Relaxed structures: Pd6InSb

In Pd6InSb, every Pd atom was replaced by Ni, Cu or Ag. Each began in the structure of Pd6InSb, and the atoms and the lattice relaxed within its symmetry.

Cu6InSb (P-6m2), relaxed in PBEsol:
{"group": "P-6m2", "cell": {"a": 5.512, "c": 4.226}, "sites": [["Cu", "3j", 0.513, 0.026, 0], ["Cu", "3k", 0.3546, 0.1773, 0.5], ["In", "1a", 0, 0, 0], ["Sb", "1d", "1/3", "2/3", 0.5]]}

Ni6InSb (P-6m2), held on the lattice of Pd6InSb, relaxed in r2SCAN:
{"group": "P-6m2", "cell": {"a": 5.68, "c": 4.596}, "sites": [["In", "1a", 0, 0, 0], ["Ni", "3j", 0.5143, 0.0286, 0], ["Ni", "3k", 0.3661, 0.1831, 0.5], ["Sb", "1d", "1/3", "2/3", 0.5]]}

Ni6InSb (P-6m2), held on the lattice of Pd6InSb, relaxed in PBEsol:
{"group": "P-6m2", "cell": {"a": 5.64, "c": 4.558}, "sites": [["In", "1a", 0, 0, 0], ["Ni", "3j", 0.5128, 0.0255, 0], ["Ni", "3k", 0.3636, 0.1818, 0.5], ["Sb", "1d", "1/3", "2/3", 0.5]]}
